Relaxed structures: SnPtS2Te2

In SnPtS2Te2, every Sn atom was replaced by Ti, Zr or Mo. Each began in the structure of SnPtS2Te2, and the atoms and the lattice relaxed within its symmetry.

SnPtS2Te2 (P3m1), relaxed in rVV10 (our DFT code):
{"group": "P3m1", "cell": {"a": 3.961, "c": 11.317}, "sites": [["Pt", "1c", "2/3", "1/3", 0.1266], ["S", "1a", 0, 0, 0.496], ["S", "1c", "2/3", "1/3", 0.7517], ["Sn", "1b", "1/3", "2/3", 0.6249], ["Te", "1a", 0, 0, 0.9955], ["Te", "1b", "1/3", "2/3", 0.2554]]}

SnPtS2Te2 (P3m1), relaxed in rev-vdW-DF2 (CP2K):
{"group": "P3m1", "cell": {"a": 3.943, "c": 11.32}, "sites": [["Pt", "1c", "2/3", "1/3", 0.1261], ["S", "1a", 0, 0, 0.4962], ["S", "1c", "2/3", "1/3", 0.7524], ["Sn", "1b", "1/3", "2/3", 0.6252], ["Te", "1a", 0, 0, 0.9954], ["Te", "1b", "1/3", "2/3", 0.2548]]}

TiPtS2Te2 (P3m1), spin-polarized, unstable to distortion according to a learned potential, relaxed in r2SCAN+rVV10 (our DFT code):
{"group": "P3m1", "cell": {"a": 3.692, "c": 11.902}, "sites": [["Pt", "1c", "2/3", "1/3", 0.1239], ["S", "1a", 0, 0, 0.5167], ["S", "1c", "2/3", "1/3", 0.7357], ["Te", "1a", 0, 0, 0.9913], ["Te", "1b", "1/3", "2/3", 0.2559], ["Ti", "1b", "1/3", "2/3", 0.6264]]}

ZrPtS2Te2 (P3m1), relaxed in r2SCAN+rVV10 (our DFT code):
{"group": "P3m1", "cell": {"a": 3.815, "c": 12.178}, "sites": [["Pt", "1c", "2/3", "1/3", 0.1237], ["S", "1a", 0, 0, 0.5124], ["S", "1c", "2/3", "1/3", 0.7403], ["Te", "1a", 0, 0, 0.0014], ["Te", "1b", "1/3", "2/3", 0.2457], ["Zr", "1b", "1/3", "2/3", 0.6264]]}

ZrPtS2Te2 (P3m1), relaxed in rev-vdW-DF2 (CP2K):
{"group": "P3m1", "cell": {"a": 3.822, "c": 12.131}, "sites": [["Pt", "1c", "2/3", "1/3", 0.1246], ["S", "1a", 0, 0, 0.5108], ["S", "1c", "2/3", "1/3", 0.7404], ["Te", "1a", 0, 0, 0.9967], ["Te", "1b", "1/3", "2/3", 0.2519], ["Zr", "1b", "1/3", "2/3", 0.6257]]}

MoPtS2Te2 (P3m1), spin-polarized, relaxed in rVV10 (our DFT code):
{"group": "P3m1", "cell": {"a": 3.82, "c": 11.419}, "sites": [["Mo", "1b", "1/3", "2/3", 0.6248], ["Pt", "1c", "2/3", "1/3", 0.1264], ["S", "1a", 0, 0, 0.5128], ["S", "1c", "2/3", "1/3", 0.7348], ["Te", "1a", 0, 0, 0.9879], ["Te", "1b", "1/3", "2/3", 0.2633]]}

MoPtS2Te2 (P3m1), spin-polarized, relaxed in r2SCAN+rVV10 (our DFT code):
{"group": "P3m1", "cell": {"a": 3.769, "c": 11.283}, "sites": [["Mo", "1b", "1/3", "2/3", 0.6247], ["Pt", "1c", "2/3", "1/3", 0.1265], ["S", "1a", 0, 0, 0.512], ["S", "1c", "2/3", "1/3", 0.7353], ["Te", "1a", 0, 0, 0.9907], ["Te", "1b", "1/3", "2/3", 0.2607]]}

TiPtS2Te2 (P3m1), held on the lattice of SnPtS2Te2, relaxed in rVV10 (our DFT code):
{"group": "P3m1", "cell": {"a": 3.961, "c": 11.317}, "sites": [["Pt", "1c", "2/3", "1/3", 0.1287], ["S", "1a", 0, 0, 0.5157], ["S", "1c", "2/3", "1/3", 0.7274], ["Te", "1a", 0, 0, 0.9969], ["Te", "1b", "1/3", "2/3", 0.2588], ["Ti", "1b", "1/3", "2/3", 0.6226]]}

TiPtS2Te2 (P3m1), held on the lattice of SnPtS2Te2, relaxed in r2SCAN+rVV10 (our DFT code) (doubtful: it relaxed to a cell whose proportions differ from the given one's by over 8%):
{"group": "P3m1", "cell": {"a": 3.834, "c": 11.967}, "sites": [["Pt", "1c", "2/3", "1/3", 0.1238], ["S", "1a", 0, 0, 0.5235], ["S", "1c", "2/3", "1/3", 0.729], ["Te", "1a", 0, 0, 0.9996], ["Te", "1b", "1/3", "2/3", 0.2477], ["Ti", "1b", "1/3", "2/3", 0.6264]]}
